Computed properties of Fe2Pt3Co2 (C2/m)

Fe2Pt3Co2 was derived from Fe2Pt3Ni2 (C2/m; itself made from Ni by substitution) by replacing Ni by Co.

Method
We optimised the atoms and lattice with plane-wave PBEsol, keeping the symmetry. For comparison we relaxed it with the machine-learned potential MACE-MPA-0 and r2SCAN.

Computing times, on virtual CPUs of a shared AMD EPYC server
Method | k-points | One run
PBEsol | 15×15×5 | 3.3 min on 2 CPUs
r2SCAN | 15×15×5 | 2.8 min on 2 CPUs
HSE06 | 12×12×4 | 86 s on 16 CPUs
MACE-MPA-0 | n/a | under 1 s on 1 CPU
PBEsol+DMFT (w2dynamics) | 14×14×4 | not given
One run is the wall time to compute the 7-atom cell from scratch, at fixed geometry with those k-points, plus any analysis of its bands, orbitals and charges, which differs between methods. DMFT's k-points and times are for primitive cells, which can have fewer atoms, and one run covers its bands and all the iterations of its loop.

The density of states is a broadened average over interpolated bands, and can be 20% or more from the value at the Fermi level itself. Bulk Fe2Pt3Co2 was computed with parallel spins. At its relaxed geometry under PBEsol, the lower of two antiparallel starts ends within 15 meV per magnetic atom, so the true order is left open.

Structure
The crystal is monoclinic (C2/m). Its primitive cell in JSON:
{"lattice_angstrom": [[4.3765, -1.3321, 0.0605], [4.3765, 1.3321, 0.0605], [-0.688, 0.0, 7.7266]], "species": ["Fe", "Fe", "Co", "Co", "Pt", "Pt", "Pt"], "fractional": [[0.7186, 0.7186, 0.3607], [0.2814, 0.2814, 0.6393], [0.4229, 0.4229, 0.2176], [0.5771, 0.5771, 0.7824], [0.8599, 0.8599, 0.9171], [0.1401, 0.1401, 0.0829], [0.0, 0.0, 0.5]]}

Properties
Property | PBEsol | MACE-MPA-0 | r2SCAN
Formation energy (eV/atom) | −0.072 | −0.112 | −0.164
Spin moment per atom (μB) | 1.45 | n/a | 1.61
Volume per atom (Å³) | 12.89 | 13.52 | 13.35
Bulk modulus (GPa) | n/a | 214 | n/a
Density of states at E_F (states/eV per atom) | 1.01 | n/a | 0.77

It has no band gap in PBEsol, and the states at the Fermi level are mainly Co d, Fe d and Pt d. Dynamical mean-field theory (PBEsol+DMFT in w2dynamics; U = 7.3 eV and J = 0.88 eV on Co d; U = 6.6 eV and J = 0.82 eV on Fe d) describes the paramagnet at 600 K. Such results depend on U and J. The paramagnet is a bad metal, in which d electrons of Fe scatter too strongly to form quasiparticles, so it has no mass enhancement. It has unscreened d moments of up to 2.4 μB.

Stability
At 0 K, MACE-MPA-0 finds no imaginary vibration in a supercell of 56 atoms.